Relaxed structures: HfZrBr8

In HfZrBr8, one Br atom in 32 (site 2 of 4) was replaced by S, Se or Te. All runs used one cell of 40 atoms, in which the atoms and the lattice relaxed.

S substituting for Br (site 2 of 4) in HfZrBr8 (P2), 1 in 32, spin-polarized, relaxed in PBE+D3(BJ):
40
Lattice="4.3733 7.773 6.3012 -4.418 7.8119 -6.3175 -13.0812 0.0377 0.0472" pbc="T T T"
Br -13.014 6.779 -4.755
Br -6.445 6.777 -4.78
Br -16.291 8.946 -4.753
Br -9.761 8.849 -4.741
Hf -2.241 10.488 -3.153
Zr -12.023 5.191 -3.121
Zr -5.468 5.185 -3.149
Hf -8.767 10.441 -3.128
Br -4.367 3.036 -1.684
Br -10.901 3.053 -1.659
Br -7.646 4.801 -1.667
Br -4.383 10.813 -1.677
Br -14.187 4.79 -1.631
Br -1.2 8.832 -1.639
Br -10.909 10.796 -1.638
Br -14.198 12.548 -1.592
Br -7.672 12.555 -1.638
Br -11.027 6.765 -1.478
Br -4.481 6.769 -1.517
Br -7.762 8.844 -1.523
Br -8.8 3.172 1.624
S -8.573 6.636 1.633
Br -2.085 6.755 1.55
Br -11.914 8.87 1.571
Br -5.376 8.862 1.55
Br -2.185 3.009 1.712
Br -5.408 4.739 1.729
Br 1.085 4.807 1.711
Br -8.76 10.814 1.714
Br -2.225 10.819 1.677
Br -5.476 12.573 1.692
Br 1.077 12.553 1.664
Hf 2.155 10.424 3.133
Zr -7.608 5.14 3.194
Zr -1.103 5.162 3.178
Hf -4.376 10.46 3.156
Br -6.731 6.94 4.673
Br 3.122 8.815 4.742
Br -0.124 6.741 4.821
Br -3.388 8.865 4.77

Se substituting for Br (site 2 of 4) in HfZrBr8 (P2), 1 in 32, spin-polarized, relaxed in PBE+D3(BJ):
40
Lattice="4.3693 7.7727 6.2967 -4.4255 7.8361 -6.3349 -13.0759 0.0473 0.0398" pbc="T T T"
Br -13.009 6.802 -4.767
Br -6.452 6.791 -4.791
Br -9.761 8.875 -4.771
Br -16.298 8.973 -4.774
Zr -5.476 5.2 -3.159
Hf -8.77 10.472 -3.162
Hf -2.245 10.502 -3.168
Zr -12.022 5.21 -3.136
Br -10.908 3.068 -1.669
Br -4.373 3.051 -1.687
Br -7.653 4.811 -1.674
Br -10.911 10.82 -1.668
Br -4.391 10.841 -1.698
Br -7.675 12.584 -1.665
Br -14.187 4.812 -1.645
Br -1.22 8.844 -1.644
Br -7.75 8.877 -1.562
Br -14.2 12.573 -1.614
Br -11.028 6.788 -1.495
Br -4.494 6.783 -1.522
Br -2.08 6.758 1.543
Br -5.386 8.872 1.539
Br -8.784 3.157 1.634
Se -8.604 6.751 1.554
Br -11.935 8.906 1.551
Br -2.18 3.016 1.698
Br -5.403 4.745 1.721
Br 1.093 4.799 1.707
Br -8.772 10.84 1.69
Br -2.236 10.831 1.666
Br -5.482 12.584 1.676
Br 1.067 12.571 1.654
Hf 2.14 10.441 3.124
Hf -4.385 10.47 3.147
Zr -7.599 5.143 3.196
Zr -1.097 5.164 3.171
Br -6.708 6.909 4.704
Br 3.12 8.824 4.718
Br -0.118 6.745 4.813
Br -3.395 8.874 4.757

Te substituting for Br (site 2 of 4) in HfZrBr8 (P2), 1 in 32, spin-polarized, relaxed in PBE+D3(BJ):
40
Lattice="4.3665 7.7944 6.2941 -4.4469 7.9051 -6.374 -13.0726 0.0675 0.0185" pbc="T T T"
Br -6.467 6.841 -4.819
Br -13.012 6.861 -4.816
Br -9.766 8.952 -4.835
Br -16.32 9.057 -4.832
Zr -12.034 5.266 -3.184
Zr -5.497 5.251 -3.181
Hf -8.776 10.557 -3.233
Hf -2.259 10.554 -3.199
Br -10.93 3.121 -1.701
Br -4.393 3.105 -1.694
Br -14.198 4.876 -1.684
Br -7.675 4.854 -1.696
Br -1.268 8.884 -1.665
Br -7.718 8.967 -1.653
Br -10.908 10.875 -1.716
Br -4.413 10.921 -1.741
Br -14.211 12.634 -1.652
Br -7.684 12.666 -1.721
Br -4.527 6.829 -1.533
Br -11.054 6.862 -1.548
Te -8.659 6.91 1.444
Br -2.065 6.779 1.536
Br -5.393 8.933 1.512
Br -11.99 9.017 1.515
Br -8.761 3.138 1.647
Br -8.802 10.927 1.641
Br -2.253 10.899 1.647
Br -5.495 12.647 1.639
Br 1.049 12.651 1.641
Br -2.164 3.041 1.668
Br -5.392 4.759 1.712
Br 1.112 4.795 1.706
Hf -4.404 10.533 3.126
Hf 2.108 10.516 3.111
Zr -7.579 5.138 3.213
Zr -1.083 5.177 3.16
Br -6.689 6.897 4.724
Br -3.413 8.934 4.732
Br 3.103 8.882 4.683
Br -0.105 6.764 4.799
